Relaxed structures: Cd2HgSTe2

Films of Cd2HgSTe2 with (010) faces were cut to different thicknesses. Each has the bulk's composition, and bare surfaces. Indices refer to the conventional cell of the ordered crystal (Imm2). On the tetragonal axes of the simpler crystal in which Cd and Hg aren't told apart, (010) is of the type {100}. The in-plane lattice was held at the bulk's, and all atoms relaxed.

The (010) surface of Cd2HgSTe2 (Imm2), 4.5 Å film, relaxed in r2SCAN (VASP):
12
Lattice="4.5096 0 0 0 18.83 0 0 0 15.2278" pbc="T T F"
Te 0 17.258 5.843
Te 0 10.548 5.931
Hg 2.255 15.924 6.773
S 0 4.426 7.119
Cd 2.255 9.574 7.228
Cd 0 12.883 7.418
Cd 2.255 3.468 7.81
Cd 0 0.159 7.999
S 2.255 13.841 8.109
Hg 0 6.509 8.455
Te 2.255 1.133 9.296
Te 2.255 7.843 9.385

The (010) surface of Cd2HgSTe2 (Imm2), 4.5 Å film, relaxed in PBEsol (GPAW):
12
Lattice="4.4522 0 0 0 18.6501 0 0 0 15.2278" pbc="T T F"
Te 0 10.443 5.943
Te 0 17.112 5.851
Hg 2.226 15.773 6.774
S 0 4.382 7.119
Cd 2.226 9.481 7.235
Cd 0 12.747 7.419
Cd 2.226 3.422 7.809
Cd 0 0.156 7.992
S 2.226 13.707 8.109
Hg 0 6.448 8.454
Te 2.226 1.118 9.285
Te 2.226 7.787 9.377

The (010) surface of Cd2HgSTe2 (Imm2), 4.5 Å film, relaxed in LDA (CP2K):
12
Lattice="4.4352 0 0 0 18.5609 0 0 0 15.2278" pbc="T T F"
Te 0 17.024 5.844
Te 0 10.389 5.931
Hg 2.218 15.694 6.782
S 0 4.374 7.111
Cd 2.218 9.431 7.239
Cd 0 12.691 7.408
Cd 2.218 3.41 7.82
Cd 0 0.151 7.989
S 2.218 13.654 8.117
Hg 0 6.414 8.446
Te 2.218 1.108 9.297
Te 2.218 7.744 9.384

The (010) surface of Cd2HgSTe2 (Imm2), 6.7 Å film, relaxed in r2SCAN (VASP):
18
Lattice="4.5096 0 0 0 18.83 0 0 0 17.4555" pbc="T T F"
Te 0 11.179 6.193
Te 0 17.097 6.243
S 0 4.626 6.471
Cd 2.255 3.567 6.904
Cd 2.255 9.755 6.901
Hg 2.255 15.723 7.031
Te 2.255 1.424 8.728
Hg 0 5.856 8.728
Te 2.255 7.636 8.728
Cd 0 12.462 8.728
S 2.255 13.834 8.728
Cd 0 18.489 8.728
Hg 2.255 15.723 10.425
Cd 2.255 3.567 10.551
Cd 2.255 9.755 10.554
S 0 4.626 10.984
Te 0 17.097 11.213
Te 0 11.179 11.263

The (010) surface of Cd2HgSTe2 (Imm2), 6.7 Å film, relaxed in PBEsol (GPAW):
18
Lattice="4.4522 0 0 0 18.6501 0 0 0 17.4555" pbc="T T F"
Te 0 11.076 6.217
Te 0 16.951 6.265
S 0 4.579 6.488
Cd 2.226 3.524 6.943
Cd 2.226 9.67 6.937
Hg 2.226 15.572 7.056
Te 2.226 1.392 8.728
Hg 0 5.81 8.728
Te 2.226 7.568 8.728
Cd 0 12.328 8.728
S 2.226 13.687 8.728
Cd 0 18.307 8.728
Hg 2.226 15.572 10.4
Cd 2.226 3.524 10.513
Cd 2.226 9.67 10.518
S 0 4.579 10.967
Te 0 11.076 11.238
Te 0 16.951 11.191

The (010) surface of Cd2HgSTe2 (Imm2), 6.7 Å film, relaxed in LDA (CP2K):
18
Lattice="4.4352 0 0 0 18.5609 0 0 0 17.4555" pbc="T T F"
Te 0 11.033 6.215
Te 0 16.862 6.274
S 0 4.593 6.492
Cd 2.218 3.516 6.946
Cd 2.218 9.614 6.939
Hg 2.218 15.489 7.085
Te 2.218 1.389 8.728
Hg 0 5.761 8.728
Te 2.218 7.515 8.728
Cd 0 12.259 8.728
S 2.218 13.615 8.728
Cd 0 18.217 8.728
Hg 2.218 15.489 10.371
Cd 2.218 3.516 10.51
Cd 2.218 9.614 10.517
S 0 4.593 10.964
Te 0 11.033 11.24
Te 0 16.862 11.181

The (010) surface of Cd2HgSTe2 (Imm2), 8.9 Å film, relaxed in r2SCAN (VASP):
24
Lattice="4.5096 0 0 0 18.83 0 0 0 19.6833" pbc="T T F"
Te 0 16.737 6.194
S 0 4.681 6.283
Te 0 11.339 6.29
Cd 2.255 3.67 6.84
Cd 2.255 9.961 7.108
Hg 2.255 15.578 7.323
Hg 0 6.135 8.343
Cd 0 18.589 8.286
Te 2.255 1.458 8.542
Te 2.255 7.766 8.823
Cd 0 12.601 8.801
S 2.255 13.88 9.166
S 0 4.465 10.517
Cd 2.255 3.186 10.882
Te 0 17.181 10.86
Te 0 10.873 11.141
Hg 2.255 15.55 11.34
Cd 2.255 9.174 11.397
Hg 0 6.163 12.36
Cd 0 0.546 12.576
Cd 0 13.085 12.844
Te 2.255 1.924 13.394
S 2.255 14.096 13.4
Te 2.255 7.322 13.489

The (010) surface of Cd2HgSTe2 (Imm2), 8.9 Å film, relaxed in PBEsol (GPAW):
24
Lattice="4.4522 0 0 0 18.6501 0 0 0 19.6833" pbc="T T F"
Te 0 16.615 6.228
S 0 4.643 6.325
Te 0 11.229 6.328
Cd 2.226 3.633 6.884
Cd 2.226 9.866 7.152
Hg 2.226 15.445 7.342
Cd 0 18.411 8.328
Hg 0 6.053 8.407
Te 2.226 1.441 8.563
Te 2.226 7.697 8.842
Cd 0 12.454 8.82
S 2.226 13.738 9.156
S 0 4.413 10.527
Te 0 17.023 10.842
Cd 2.226 3.129 10.863
Te 0 10.766 11.12
Hg 2.226 15.378 11.276
Cd 2.226 9.086 11.356
Hg 0 6.12 12.341
Cd 0 0.541 12.531
Cd 0 12.958 12.799
Te 2.226 1.904 13.355
S 2.226 13.968 13.358
Te 2.226 7.29 13.455

The (010) surface of Cd2HgSTe2 (Imm2), 8.9 Å film, relaxed in LDA (CP2K):
24
Lattice="4.4352 0 0 0 18.5609 0 0 0 19.6833" pbc="T T F"
Te 0 16.503 6.247
S 0 4.655 6.324
Te 0 11.212 6.344
Cd 2.218 3.625 6.882
Cd 2.218 9.829 7.161
Hg 2.218 15.349 7.378
Cd 0 18.306 8.336
Hg 0 6.012 8.412
Te 2.218 1.429 8.548
Te 2.218 7.655 8.839
Cd 0 12.393 8.851
S 2.218 13.677 9.192
S 0 4.396 10.491
Cd 2.218 3.112 10.833
Te 0 16.936 10.845
Te 0 10.709 11.135
Cd 2.218 9.026 11.347
Hg 2.218 15.292 11.271
Hg 0 6.069 12.305
Cd 0 0.549 12.522
Cd 0 12.906 12.802
Te 2.218 1.932 13.339
Te 2.218 7.222 13.436
S 2.218 13.936 13.359
